Relaxed structures: Zr3GeO8

In Zr3GeO8, one O atom in 16 (3-fold site) was replaced by P or S. All runs used one cell of 24 atoms, in which the atoms and the lattice relaxed.

Zr3GeO8 (Fmm2), relaxed in HSE06 (VASP):
{"group": "Fmm2", "cell": {"a": 7.075, "b": 7.076, "c": 10.454}, "sites": [["Ge", "4a", 0, 0, 0.5], ["O", "8c", 0, 0.1963, 0.1595], ["O", "8c", 0, 0.2131, 0.4111], ["O", "8d", 0.1962, 0, 0.8405], ["O", "8d", 0.2132, 0, 0.5889], ["Zr", "4a", 0, 0, 0], ["Zr", "8b", 0.25, 0.25, 0.25]]}

Zr3GeO8 (started in Fmm2), relaxed in PBEsol (VASP):
{"group": "I-42m", "cell": {"a": 5.003, "c": 10.429}, "sites": [["Ge", "2a", 0, 0, 0], ["O", "8i", 0.1973, 0.1973, 0.3414], ["O", "8i", 0.2144, 0.2144, 0.0903], ["Zr", "2b", 0, 0, 0.5], ["Zr", "4d", 0, 0.5, 0.25]]}

Zr3GeO8 (started in Fmm2), relaxed in r2SCAN (VASP):
{"group": "I-42m", "cell": {"a": 5.019, "c": 10.494}, "sites": [["Ge", "2a", 0, 0, 0], ["O", "8i", 0.1963, 0.1963, 0.3404], ["O", "8i", 0.2135, 0.2135, 0.089], ["Zr", "2b", 0, 0, 0.5], ["Zr", "4d", 0, 0.5, 0.25]]}

P substituting for O (3-fold site) in Zr3GeO8 (Fmm2), 1 in 16, spin-polarized, relaxed in HSE06 (VASP):
24
Lattice="2.2184 -2.2184 -5.2019 2.9176 -2.9176 5.8708 -5.0608 -5.0608 0" pbc="T T T"
O -1.59 -5.639 -4.448
O 0.578 -3.47 -4.448
P 3.105 -3.105 -3.221
Zr -2.433 -5.133 -2.53
Zr 0.072 -2.628 -2.53
O -0.92 -6.027 -1.434
O 0.967 -4.141 -1.434
O 1.482 -1.482 -0.852
O -1.461 -3.6 -0.667
O 1.469 -6.53 -0.47
O 3.629 -3.629 -0.461
Zr -0.107 -4.954 0.211
Ge 2.481 -2.481 0.258
Zr 5.014 -5.014 0.512
Ge 2.493 -7.554 0.604
O -1.511 -6.439 1.178
O 1.378 -3.55 1.178
O -0.872 -4.189 2.018
O 4.131 -4.131 2.304
O 1.211 -6.272 2.635
Zr -1.996 -5.448 3.127
Zr 0.388 -3.065 3.127
O -1.143 -7.001 4.085
O 1.94 -3.918 4.085

P substituting for O (3-fold site) in Zr3GeO8 (Fmm2), 1 in 16, spin-polarized, relaxed in PBEsol (VASP):
24
Lattice="2.2095 -2.2095 -5.1814 2.9146 -2.9146 5.8551 -5.0465 -5.0465 0" pbc="T T T"
O -1.574 -5.643 -4.422
O 0.597 -3.473 -4.422
P 3.086 -3.086 -3.205
Zr -2.415 -5.11 -2.513
Zr 0.064 -2.632 -2.513
O -0.922 -6.016 -1.406
O 0.969 -4.125 -1.406
O 1.462 -1.462 -0.857
O -1.439 -3.607 -0.721
O 1.458 -6.504 -0.469
O 3.624 -3.624 -0.463
Zr -0.081 -4.966 0.248
Ge 2.466 -2.466 0.262
Zr 5.004 -5.004 0.516
Ge 2.502 -7.548 0.59
O -1.491 -6.422 1.195
O 1.375 -3.555 1.195
O -0.902 -4.145 1.999
O 4.115 -4.115 2.306
O 1.183 -6.229 2.577
Zr -1.993 -5.435 3.122
Zr 0.389 -3.054 3.122
O -1.129 -6.98 4.084
O 1.933 -3.918 4.084

P substituting for O (3-fold site) in Zr3GeO8 (Fmm2), 1 in 16, spin-polarized, relaxed in r2SCAN (VASP):
24
Lattice="2.2454 -2.2454 -5.2097 2.9038 -2.9038 5.8375 -5.0723 -5.0723 0" pbc="T T T"
O -1.564 -5.665 -4.438
O 0.593 -3.509 -4.438
P 3.142 -3.142 -3.243
Zr -2.432 -5.13 -2.535
Zr 0.057 -2.64 -2.535
O -0.917 -6.047 -1.453
O 0.975 -4.156 -1.453
O 1.487 -1.487 -0.858
O -1.449 -3.623 -0.714
O 1.482 -6.554 -0.506
O 3.643 -3.643 -0.483
Zr -0.071 -5.001 0.219
Ge 2.493 -2.493 0.249
Zr 5.026 -5.026 0.479
Ge 2.523 -7.595 0.554
O -1.489 -6.468 1.169
O 1.396 -3.583 1.169
O -0.911 -4.161 1.969
O 4.13 -4.13 2.276
O 1.145 -6.217 2.555
Zr -2.008 -5.44 3.102
Zr 0.368 -3.064 3.102
O -1.161 -6.999 4.068
O 1.927 -3.912 4.068

S substituting for O (3-fold site) in Zr3GeO8 (Fmm2), 1 in 16, relaxed in HSE06 (VASP):
24
Lattice="2.2334 -2.2334 -5.178 2.8905 -2.8905 5.8067 -5.0325 -5.0325 0" pbc="T T T"
O -1.524 -5.677 -4.402
O 0.644 -3.509 -4.402
S 3.104 -3.104 -3.186
Zr -2.425 -5.126 -2.524
Zr 0.094 -2.608 -2.524
O -0.895 -6.009 -1.446
O 0.976 -4.138 -1.446
O 1.472 -1.472 -0.867
O -1.436 -3.596 -0.687
O 1.495 -6.528 -0.501
O 3.619 -3.619 -0.49
Zr -0.075 -4.958 0.211
Ge 2.463 -2.463 0.262
Zr 4.986 -4.986 0.492
Ge 2.518 -7.551 0.571
O -1.464 -6.408 1.151
O 1.376 -3.569 1.151
O -0.882 -4.151 1.994
O 4.057 -4.057 2.206
O 1.21 -6.242 2.552
Zr -2.017 -5.407 3.083
Zr 0.375 -3.016 3.083
O -1.153 -6.941 4.041
O 1.908 -3.879 4.041

S substituting for O (3-fold site) in Zr3GeO8 (Fmm2), 1 in 16, relaxed in PBEsol (VASP):
24
Lattice="2.2399 -2.2399 -5.152 2.8794 -2.8794 5.7609 -5.0208 -5.0208 0" pbc="T T T"
O -1.495 -5.688 -4.363
O 0.668 -3.526 -4.363
S 3.107 -3.107 -3.178
Zr -2.409 -5.104 -2.508
Zr 0.084 -2.612 -2.508
O -0.892 -6.005 -1.427
O 0.984 -4.129 -1.427
O 1.458 -1.458 -0.879
O -1.412 -3.609 -0.746
O 1.495 -6.516 -0.519
O 3.623 -3.623 -0.506
Zr -0.033 -4.988 0.244
Ge 2.458 -2.458 0.253
Ge 2.541 -7.562 0.534
Zr 4.983 -4.983 0.479
O -1.444 -6.401 1.159
O 1.38 -3.577 1.159
O -0.915 -4.106 1.951
O 4.043 -4.043 2.185
O 1.161 -6.182 2.458
Zr -2.017 -5.387 3.058
Zr 0.366 -3.003 3.058
O -1.146 -6.915 4.021
O 1.894 -3.875 4.021

S substituting for O (3-fold site) in Zr3GeO8 (Fmm2), 1 in 16, relaxed in r2SCAN (VASP):
24
Lattice="2.2619 -2.2619 -5.1885 2.8731 -2.8731 5.7716 -5.0481 -5.0481 0" pbc="T T T"
O -1.5 -5.707 -4.396
O 0.659 -3.548 -4.396
S 3.145 -3.145 -3.217
Zr -2.427 -5.127 -2.531
Zr 0.079 -2.621 -2.531
O -0.894 -6.029 -1.463
O 0.981 -4.154 -1.463
O 1.479 -1.479 -0.884
O -1.428 -3.62 -0.732
O 1.506 -6.554 -0.541
O 3.632 -3.632 -0.511
Zr -0.039 -5.009 0.223
Ge 2.472 -2.472 0.25
Ge 2.545 -7.593 0.519
Zr 4.997 -4.997 0.453
O -1.452 -6.437 1.141
O 1.389 -3.596 1.141
O -0.92 -4.128 1.948
O 4.059 -4.059 2.178
O 1.142 -6.19 2.465
Zr -2.037 -5.397 3.058
Zr 0.349 -3.011 3.058
O -1.178 -6.939 4.02
O 1.891 -3.87 4.02
